Relaxed structures: ZnTiO3

A uniaxial stress strained ZnTiO3 along [0001]. Positive strain is tensile. The atoms and the rest of the lattice relaxed, so that the only stress is the imposed one.

ZnTiO3 (R-3), relaxed in LDA (VASP):
{"group": "R-3", "cell": {"a": 5.025, "c": 13.675}, "sites": [["O", "18f", 0.018, 0.6481, 0.9204], ["Ti", "6c", 0, 0, 0.3538], ["Zn", "6c", 0, 0, 0.1397]]}

ZnTiO3 (R-3), relaxed in MS-B86bl (VASP):
{"group": "R-3", "cell": {"a": 5.121, "c": 14.043}, "sites": [["O", "18f", 0.0163, 0.6453, 0.9216], ["Ti", "6c", 0, 0, 0.3518], ["Zn", "6c", 0, 0, 0.1386]]}

ZnTiO3 (R-3), +0.75% uniaxial strain along [0001], relaxed in r2SCAN (our DFT code):
{"group": "R-3", "cell": {"a": 5.063, "c": 13.977}, "sites": [["O", "18f", 0.0162, 0.6461, 0.921], ["Ti", "6c", 0, 0, 0.3542], ["Zn", "6c", 0, 0, 0.1399]]}

ZnTiO3 (R-3), +0.75% uniaxial strain along [0001], relaxed in PBEsol (our DFT code):
{"group": "R-3", "cell": {"a": 5.052, "c": 13.926}, "sites": [["O", "18f", 0.0165, 0.6464, 0.921], ["Ti", "6c", 0, 0, 0.3539], ["Zn", "6c", 0, 0, 0.1398]]}

ZnTiO3 (R-3), +0.75% uniaxial strain along [0001], relaxed in LDA (VASP):
{"group": "R-3", "cell": {"a": 5.016, "c": 13.779}, "sites": [["O", "18f", 0.0178, 0.6481, 0.9206], ["Ti", "6c", 0, 0, 0.3537], ["Zn", "6c", 0, 0, 0.1402]]}

ZnTiO3 (R-3), +0.75% uniaxial strain along [0001], relaxed in r2SCAN+D3(BJ)-ATM (our DFT code):
{"group": "R-3", "cell": {"a": 5.054, "c": 13.935}, "sites": [["O", "18f", 0.0164, 0.37, 0.9209], ["Ti", "6c", 0, 0, 0.3541], ["Zn", "6c", 0, 0, 0.14]]}

ZnTiO3 (R-3), +0.75% uniaxial strain along [0001], relaxed in MS-B86bl (VASP):
{"group": "R-3", "cell": {"a": 5.114, "c": 14.15}, "sites": [["O", "18f", 0.0162, 0.371, 0.9217], ["Ti", "6c", 0, 0, 0.3517], ["Zn", "6c", 0, 0, 0.1386]]}

ZnTiO3 (R-3), +1.5% uniaxial strain along [0001], relaxed in r2SCAN (our DFT code):
{"group": "R-3", "cell": {"a": 5.055, "c": 14.082}, "sites": [["O", "18f", 0.016, 0.6462, 0.9212], ["Ti", "6c", 0, 0, 0.3541], ["Zn", "6c", 0, 0, 0.1404]]}

ZnTiO3 (R-3), +1.5% uniaxial strain along [0001], relaxed in PBEsol (our DFT code):
{"group": "R-3", "cell": {"a": 5.044, "c": 14.03}, "sites": [["O", "18f", 0.0164, 0.37, 0.9212], ["Ti", "6c", 0, 0, 0.3538], ["Zn", "6c", 0, 0, 0.1403]]}

ZnTiO3 (R-3), +1.5% uniaxial strain along [0001], relaxed in LDA (VASP):
{"group": "R-3", "cell": {"a": 5.007, "c": 13.881}, "sites": [["O", "18f", 0.0177, 0.6482, 0.9207], ["Ti", "6c", 0, 0, 0.3536], ["Zn", "6c", 0, 0, 0.1407]]}

ZnTiO3 (R-3), +1.5% uniaxial strain along [0001], relaxed in r2SCAN+D3(BJ)-ATM (our DFT code):
{"group": "R-3", "cell": {"a": 5.046, "c": 14.038}, "sites": [["O", "18f", 0.0163, 0.3698, 0.9211], ["Ti", "6c", 0, 0, 0.3541], ["Zn", "6c", 0, 0, 0.1405]]}

ZnTiO3 (R-3), +1.5% uniaxial strain along [0001], relaxed in MS-B86bl (VASP):
{"group": "R-3", "cell": {"a": 5.106, "c": 14.255}, "sites": [["O", "18f", 0.016, 0.3709, 0.9219], ["Ti", "6c", 0, 0, 0.3516], ["Zn", "6c", 0, 0, 0.1388]]}

ZnTiO3 (R-3), +2.25% uniaxial strain along [0001], relaxed in r2SCAN (our DFT code):
{"group": "R-3", "cell": {"a": 5.047, "c": 14.186}, "sites": [["O", "18f", 0.0159, 0.3697, 0.9214], ["Ti", "6c", 0, 0, 0.354], ["Zn", "6c", 0, 0, 0.1408]]}

ZnTiO3 (R-3), +2.25% uniaxial strain along [0001], relaxed in PBEsol (our DFT code):
{"group": "R-3", "cell": {"a": 5.036, "c": 14.133}, "sites": [["O", "18f", 0.0163, 0.3698, 0.9213], ["Ti", "6c", 0, 0, 0.3538], ["Zn", "6c", 0, 0, 0.1407]]}

ZnTiO3 (R-3), +2.25% uniaxial strain along [0001], relaxed in LDA (VASP):
{"group": "R-3", "cell": {"a": 4.998, "c": 13.984}, "sites": [["O", "18f", 0.0176, 0.6482, 0.9209], ["Ti", "6c", 0, 0, 0.3535], ["Zn", "6c", 0, 0, 0.1412]]}

ZnTiO3 (R-3), +2.25% uniaxial strain along [0001], relaxed in r2SCAN+D3(BJ)-ATM (our DFT code):
{"group": "R-3", "cell": {"a": 5.038, "c": 14.142}, "sites": [["O", "18f", 0.0161, 0.6465, 0.9212], ["Ti", "6c", 0, 0, 0.354], ["Zn", "6c", 0, 0, 0.1409]]}

ZnTiO3 (R-3), +2.25% uniaxial strain along [0001], relaxed in MS-B86bl (VASP):
{"group": "R-3", "cell": {"a": 5.098, "c": 14.361}, "sites": [["O", "18f", 0.0159, 0.3708, 0.9221], ["Ti", "6c", 0, 0, 0.3515], ["Zn", "6c", 0, 0, 0.1391]]}

ZnTiO3 (R-3), +2.25% uniaxial strain along [0001], other dimensions held, relaxed in r2SCAN (our DFT code):
{"group": "R-3", "cell": {"a": 5.071, "c": 14.186}, "sites": [["O", "18f", 0.0155, 0.6457, 0.9215], ["Ti", "6c", 0, 0, 0.3541], ["Zn", "6c", 0, 0, 0.1402]]}

ZnTiO3 (R-3), +2.25% uniaxial strain along [0001], other dimensions held, relaxed in PBEsol (our DFT code):
{"group": "R-3", "cell": {"a": 5.061, "c": 14.133}, "sites": [["O", "18f", 0.0159, 0.6459, 0.9214], ["Ti", "6c", 0, 0, 0.3538], ["Zn", "6c", 0, 0, 0.1401]]}

ZnTiO3 (R-3), +2.25% uniaxial strain along [0001], other dimensions held, relaxed in LDA (VASP):
{"group": "R-3", "cell": {"a": 5.025, "c": 13.984}, "sites": [["O", "18f", 0.0172, 0.6477, 0.921], ["Ti", "6c", 0, 0, 0.3535], ["Zn", "6c", 0, 0, 0.1406]]}

ZnTiO3 (R-3), +2.25% uniaxial strain along [0001], other dimensions held, relaxed in r2SCAN+D3(BJ)-ATM (our DFT code):
{"group": "R-3", "cell": {"a": 5.062, "c": 14.142}, "sites": [["O", "18f", 0.0158, 0.6459, 0.9213], ["Ti", "6c", 0, 0, 0.3541], ["Zn", "6c", 0, 0, 0.1404]]}

ZnTiO3 (R-3), +2.25% uniaxial strain along [0001], other dimensions held, relaxed in MS-B86bl (VASP):
{"group": "R-3", "cell": {"a": 5.12, "c": 14.361}, "sites": [["O", "18f", 0.0157, 0.3709, 0.9222], ["Ti", "6c", 0, 0, 0.3515], ["Zn", "6c", 0, 0, 0.1387]]}
